Relaxed structures: Al2PAs

In Al2PAs, one P atom in 8 was replaced by N or Ge. All runs used one cell of 32 atoms, in which the atoms and the lattice relaxed.

N substituting for P in Al2PAs (P-4m2), 1 in 8, relaxed in PBEsol (GPAW):
{"group": "I-42m", "cell": {"a": 11.005, "c": 11.007}, "sites": [["Al", "8i", 0.1057, 0.1057, 0.6027], ["Al", "8i", 0.1281, 0.1281, 0.1207], ["Al", "16j", 0.1259, 0.3727, 0.8767], ["As", "16j", 0.0016, 0.2439, 0.7445], ["N", "2b", 0, 0, 0.5], ["P", "2a", 0, 0, 0], ["P", "4c", 0, 0.5, 0], ["P", "8i", 0.2432, 0.2432, 0.5011]]}
